Relaxed structures: Mg4SSe3

Hydrostatic pressure was applied to Mg4SSe3. The atoms and the lattice relaxed at each pressure.

Mg4SSe3 (Pm-3m), relaxed in LDA (GPAW):
{"group": "Pm-3m", "cell": {"a": 5.33}, "sites": [["Mg", "1a", 0, 0, 0], ["Mg", "3c", 0, 0.5, 0.5], ["S", "1b", 0.5, 0.5, 0.5], ["Se", "3d", 0, 0, 0.5]]}

Mg4SSe3 (Pm-3m), at 3 GPa, relaxed in r2SCAN (VASP):
{"group": "Pm-3m", "cell": {"a": 5.329}, "sites": [["Mg", "1a", 0, 0, 0], ["Mg", "3c", 0, 0.5, 0.5], ["S", "1b", 0.5, 0.5, 0.5], ["Se", "3d", 0, 0, 0.5]]}

Mg4SSe3 (Pm-3m), at 3 GPa, relaxed in PBEsol (VASP):
{"group": "Pm-3m", "cell": {"a": 5.312}, "sites": [["Mg", "1a", 0, 0, 0], ["Mg", "3c", 0, 0.5, 0.5], ["S", "1b", 0.5, 0.5, 0.5], ["Se", "3d", 0, 0, 0.5]]}

Mg4SSe3 (Pm-3m), at 3 GPa, relaxed in LDA (GPAW):
{"group": "Pm-3m", "cell": {"a": 5.262}, "sites": [["Mg", "1a", 0, 0, 0], ["Mg", "3c", 0, 0.5, 0.5], ["S", "1b", 0.5, 0.5, 0.5], ["Se", "3d", 0, 0, 0.5]]}

Mg4SSe3 (Pm-3m), at 6 GPa, relaxed in r2SCAN (VASP):
{"group": "Pm-3m", "cell": {"a": 5.269}, "sites": [["Mg", "1a", 0, 0, 0], ["Mg", "3c", 0, 0.5, 0.5], ["S", "1b", 0.5, 0.5, 0.5], ["Se", "3d", 0, 0, 0.5]]}

Mg4SSe3 (Pm-3m), at 6 GPa, relaxed in PBEsol (VASP):
{"group": "Pm-3m", "cell": {"a": 5.251}, "sites": [["Mg", "1a", 0, 0, 0], ["Mg", "3c", 0, 0.5, 0.5], ["S", "1b", 0.5, 0.5, 0.5], ["Se", "3d", 0, 0, 0.5]]}

Mg4SSe3 (Pm-3m), at 6 GPa, relaxed in LDA (GPAW):
{"group": "Pm-3m", "cell": {"a": 5.204}, "sites": [["Mg", "1a", 0, 0, 0], ["Mg", "3c", 0, 0.5, 0.5], ["S", "1b", 0.5, 0.5, 0.5], ["Se", "3d", 0, 0, 0.5]]}

Mg4SSe3 (Pm-3m), at 9 GPa, relaxed in r2SCAN (VASP):
{"group": "Pm-3m", "cell": {"a": 5.216}, "sites": [["Mg", "1a", 0, 0, 0], ["Mg", "3c", 0, 0.5, 0.5], ["S", "1b", 0.5, 0.5, 0.5], ["Se", "3d", 0, 0, 0.5]]}

Mg4SSe3 (Pm-3m), at 9 GPa, relaxed in PBEsol (VASP):
{"group": "Pm-3m", "cell": {"a": 5.198}, "sites": [["Mg", "1a", 0, 0, 0], ["Mg", "3c", 0, 0.5, 0.5], ["S", "1b", 0.5, 0.5, 0.5], ["Se", "3d", 0, 0, 0.5]]}

Mg4SSe3 (Pm-3m), at 9 GPa, relaxed in LDA (GPAW):
{"group": "Pm-3m", "cell": {"a": 5.154}, "sites": [["Mg", "1a", 0, 0, 0], ["Mg", "3c", 0, 0.5, 0.5], ["S", "1b", 0.5, 0.5, 0.5], ["Se", "3d", 0, 0, 0.5]]}

Mg4SSe3 (Pm-3m), at 12 GPa, relaxed in r2SCAN (VASP):
{"group": "Pm-3m", "cell": {"a": 5.169}, "sites": [["Mg", "1a", 0, 0, 0], ["Mg", "3c", 0, 0.5, 0.5], ["S", "1b", 0.5, 0.5, 0.5], ["Se", "3d", 0, 0, 0.5]]}

Mg4SSe3 (Pm-3m), at 12 GPa, relaxed in PBEsol (VASP):
{"group": "Pm-3m", "cell": {"a": 5.15}, "sites": [["Mg", "1a", 0, 0, 0], ["Mg", "3c", 0, 0.5, 0.5], ["S", "1b", 0.5, 0.5, 0.5], ["Se", "3d", 0, 0, 0.5]]}

Mg4SSe3 (Pm-3m), at 12 GPa, relaxed in LDA (GPAW):
{"group": "Pm-3m", "cell": {"a": 5.108}, "sites": [["Mg", "1a", 0, 0, 0], ["Mg", "3c", 0, 0.5, 0.5], ["S", "1b", 0.5, 0.5, 0.5], ["Se", "3d", 0, 0, 0.5]]}
